Relaxed structures: Ag8As

In Ag8As, one Ag atom in 24 (next to 10 Ag and 2 As) was replaced by Pd or Au. All runs used one cell of 27 atoms, in which the atoms and the lattice relaxed.

Ag8As (I4/mmm), relaxed in PBEsol:
{"group": "I4/mmm", "cell": {"a": 8.613, "c": 4.083}, "sites": [["Ag", "8h", 0.1672, 0.1672, 0.5], ["Ag", "8i", 0, 0.334, 0], ["As", "2a", 0, 0, 0]]}

Ag8As (I4/mmm), relaxed in r2SCAN+SOC:
{"group": "I4/mmm", "cell": {"a": 8.703, "c": 4.147}, "sites": [["Ag", "8h", 0.1675, 0.1675, 0.5], ["Ag", "8i", 0, 0.3343, 0], ["As", "2a", 0, 0, 0]]}

Ag8As (I4/mmm), relaxed in HSE06:
{"group": "I4/mmm", "cell": {"a": 8.716, "c": 4.219}, "sites": [["Ag", "8h", 0.1666, 0.1666, 0.5], ["Ag", "8i", 0, 0.3333, 0], ["As", "2a", 0, 0, 0]]}

Pd substituting for Ag (next to 10 Ag and 2 As) in Ag8As (I4/mmm), 1 in 24, relaxed in r2SCAN:
{"group": "Fmm2", "cell": {"a": 12.355, "b": 12.475, "c": 12.171}, "sites": [["Ag", "4a", 0, 0, 0.6654], ["Ag", "8c", 0, 0.164, 0.8327], ["Ag", "8c", 0, 0.1675, 0.1701], ["Ag", "8c", 0, 0.1723, 0.4994], ["Ag", "8d", 0.1635, 0, 0.1709], ["Ag", "8d", 0.1678, 0, 0.833], ["Ag", "16e", 0.1665, 0.1694, 0.3322], ["Ag", "16e", 0.1666, 0.1657, 0.6662], ["Ag", "16e", 0.1677, 0.166, 0.0012], ["As", "4a", 0, 0, 0.0065], ["As", "8d", 0.1574, 0, 0.4881], ["Pd", "4a", 0, 0, 0.3418]]}

Pd substituting for Ag (next to 10 Ag and 2 As) in Ag8As (I4/mmm), 1 in 24, relaxed in PBEsol:
{"group": "Fmm2", "cell": {"a": 12.12, "b": 12.319, "c": 12.102}, "sites": [["Ag", "4a", 0, 0, 0.6659], ["Ag", "8c", 0, 0.1646, 0.8329], ["Ag", "8c", 0, 0.1667, 0.1694], ["Ag", "8c", 0, 0.1718, 0.4999], ["Ag", "8d", 0.1645, 0, 0.17], ["Ag", "8d", 0.1678, 0, 0.8336], ["Ag", "16e", 0.1663, 0.1689, 0.3323], ["Ag", "16e", 0.1666, 0.166, 0.6663], ["Ag", "16e", 0.1678, 0.1657, 0.001], ["As", "4a", 0, 0, 0.0046], ["As", "8d", 0.157, 0, 0.4896], ["Pd", "4a", 0, 0, 0.3408]]}

Pd substituting for Ag (next to 10 Ag and 2 As) in Ag8As (I4/mmm), 1 in 24, relaxed in r2SCAN+SOC:
{"group": "Fmm2", "cell": {"a": 12.347, "b": 12.471, "c": 12.168}, "sites": [["Ag", "4a", 0, 0, 0.6654], ["Ag", "8c", 0, 0.1641, 0.8327], ["Ag", "8c", 0, 0.1675, 0.17], ["Ag", "8c", 0, 0.1723, 0.4994], ["Ag", "8d", 0.1636, 0, 0.1708], ["Ag", "8d", 0.1678, 0, 0.833], ["Ag", "16e", 0.1664, 0.1693, 0.3322], ["Ag", "16e", 0.1666, 0.1658, 0.6662], ["Ag", "16e", 0.1677, 0.1661, 0.0012], ["As", "4a", 0, 0, 0.0063], ["As", "8d", 0.1575, 0, 0.4883], ["Pd", "4a", 0, 0, 0.3417]]}

Pd substituting for Ag (next to 10 Ag and 2 As) in Ag8As (I4/mmm), 1 in 24, relaxed in HSE06:
{"group": "Fmm2", "cell": {"a": 12.508, "b": 12.53, "c": 12.187}, "sites": [["Ag", "4a", 0, 0, 0.3368], ["Ag", "8c", 0, 0.1624, 0.8292], ["Ag", "8c", 0, 0.1681, 0.1661], ["Ag", "8d", 0.1627, 0, 0.167], ["Ag", "8d", 0.1675, 0, 0.8298], ["Ag", "8d", 0.1718, 0, 0.5012], ["Ag", "16e", 0.1649, 0.1666, 0.3347], ["Ag", "16e", 0.165, 0.1675, 0.9986], ["Ag", "16e", 0.1691, 0.1664, 0.6673], ["As", "4a", 0, 0, 0.993], ["As", "8c", 0, 0.1576, 0.5124], ["Pd", "4a", 0, 0, 0.6563]]}

Au substituting for Ag (next to 10 Ag and 2 As) in Ag8As (I4/mmm), 1 in 24, relaxed in r2SCAN:
{"group": "Fmm2", "cell": {"a": 12.331, "b": 12.41, "c": 12.335}, "sites": [["Ag", "4a", 0, 0, 0.6675], ["Ag", "8c", 0, 0.1658, 0.1677], ["Ag", "8c", 0, 0.1673, 0.8325], ["Ag", "8d", 0.1666, 0, 0.8325], ["Ag", "8d", 0.1674, 0, 0.5003], ["Ag", "8d", 0.1681, 0, 0.1669], ["Ag", "16e", 0.1671, 0.167, 0.6672], ["Ag", "16e", 0.1673, 0.1666, 0.9999], ["Ag", "16e", 0.1676, 0.1666, 0.3331], ["As", "4a", 0, 0, 0.9968], ["As", "8c", 0, 0.1673, 0.5022], ["Au", "4a", 0, 0, 0.331]]}

Au substituting for Ag (next to 10 Ag and 2 As) in Ag8As (I4/mmm), 1 in 24, relaxed in PBEsol:
{"group": "Fmm2", "cell": {"a": 12.218, "b": 12.218, "c": 12.182}, "sites": [["Ag", "4a", 0, 0, 0.333], ["Ag", "8c", 0, 0.1656, 0.8324], ["Ag", "8c", 0, 0.1672, 0.1674], ["Ag", "8d", 0.1663, 0, 0.1673], ["Ag", "8d", 0.1677, 0, 0.833], ["Ag", "8d", 0.1677, 0, 0.4997], ["Ag", "16e", 0.1668, 0.1669, 0.3331], ["Ag", "16e", 0.167, 0.1666, 0.0001], ["Ag", "16e", 0.1676, 0.1667, 0.6669], ["As", "4a", 0, 0, 0.002], ["As", "8c", 0, 0.1673, 0.4989], ["Au", "4a", 0, 0, 0.6672]]}

Au substituting for Ag (next to 10 Ag and 2 As) in Ag8As (I4/mmm), 1 in 24, relaxed in r2SCAN+SOC:
{"group": "Fmm2", "cell": {"a": 12.328, "b": 12.411, "c": 12.319}, "sites": [["Ag", "4a", 0, 0, 0.3327], ["Ag", "8c", 0, 0.1654, 0.832], ["Ag", "8c", 0, 0.1673, 0.1677], ["Ag", "8d", 0.1665, 0, 0.1676], ["Ag", "8d", 0.1677, 0, 0.4997], ["Ag", "8d", 0.1679, 0, 0.8329], ["Ag", "16e", 0.167, 0.167, 0.3329], ["Ag", "16e", 0.1673, 0.1666, 0.0001], ["Ag", "16e", 0.1677, 0.1666, 0.6669], ["As", "4a", 0, 0, 0.0031], ["As", "8c", 0, 0.1672, 0.4983], ["Au", "4a", 0, 0, 0.6683]]}

Au substituting for Ag (next to 10 Ag and 2 As) in Ag8As (I4/mmm), 1 in 24, relaxed in HSE06:
{"group": "Fmm2", "cell": {"a": 12.344, "b": 12.611, "c": 12.345}, "sites": [["Ag", "4a", 0, 0, 0.6662], ["Ag", "8c", 0, 0.1652, 0.1675], ["Ag", "8c", 0, 0.1671, 0.8331], ["Ag", "8d", 0.166, 0, 0.8328], ["Ag", "8d", 0.1669, 0, 0.5003], ["Ag", "8d", 0.167, 0, 0.1668], ["Ag", "16e", 0.1661, 0.1666, 0.9999], ["Ag", "16e", 0.1665, 0.167, 0.6665], ["Ag", "16e", 0.167, 0.1665, 0.3337], ["As", "4a", 0, 0, 0.9967], ["As", "8c", 0, 0.167, 0.5015], ["Au", "4a", 0, 0, 0.3329]]}
